Computed properties of Ga4STe5 (C2/m)

Ga4STe5 was modelled from Sc4STe5 (C2/m) by replacing Sc by Ga.

We optimised the atoms and lattice with plane-wave PBEsol, keeping the symmetry. For comparison we relaxed it with the hybrid HSE06, the machine-learned potential MACE-MPA-0 and r2SCAN.

Computing times, on virtual CPUs of a shared AMD EPYC server
Method | k-points | One run
PBEsol | 9×5×9 | 2.9 min on 1 CPU
r2SCAN | 9×5×9 | 79 s on 2 CPUs
HISS | 9×5×9 | 3.5 min on 16 CPUs
HSE06 | 9×5×9 | 1.8 min on 16 CPUs
MACE-MPA-0 | n/a | under 1 s on 1 CPU
One run is the wall time to compute the 10-atom cell from scratch, at fixed geometry with those k-points, plus any analysis of its bands, orbitals and charges, which differs between methods.

A machine-learned potential finds that this structure, once disturbed, distorts and gains at least 101 meV per atom. The formation energy's elemental references include the S8 molecule. HSE06 tends to make a metal's bands too wide and its moments too large, so a GGA is often nearer to measurement. The density of states is a broadened average over interpolated bands, and can be 20% or more from the value at the Fermi level itself. A review of the runs doubts the density of states and volume per atom from r2SCAN and HSE06, as this method may have relaxed the cell to another structure than the given one.

{"space_group": "C2/m (No. 12)", "abc_angstrom": [16.85, 3.921, 7.751], "angles": [90, 106.84, 90], "sites": [["S", "2c", 0, 0, 0.5], ["Ga", "4i", 0.1611, 0, 0.5632], ["Ga", "4i", 0.4842, 0, 0.2631], ["Te", "2a", 0, 0, 0], ["Te", "4i", 0.6529, 0, 0.3015], ["Te", "4i", 0.3186, 0, 0.1779]]}

Property | PBEsol | HSE06 | MACE-MPA-0 | r2SCAN
Formation energy (eV/atom) | −0.185 | −0.201 | −0.193 | −0.204
Volume per atom (Å³) | 24.51 | 26.81 | 26.30 | 26.68
Bulk modulus (GPa) | n/a | n/a | 27 | n/a
Density of states at E_F (states/eV per atom) | 0.39 | 0.27 | n/a | 0.40

It has no band gap in PBEsol, and the states at the Fermi level are mainly Te p. It has none in HISS or HSE06 either.

At 0 K, MACE-MPA-0 finds it unstable, with imaginary vibration at the zone centre (down to 107i cm⁻¹).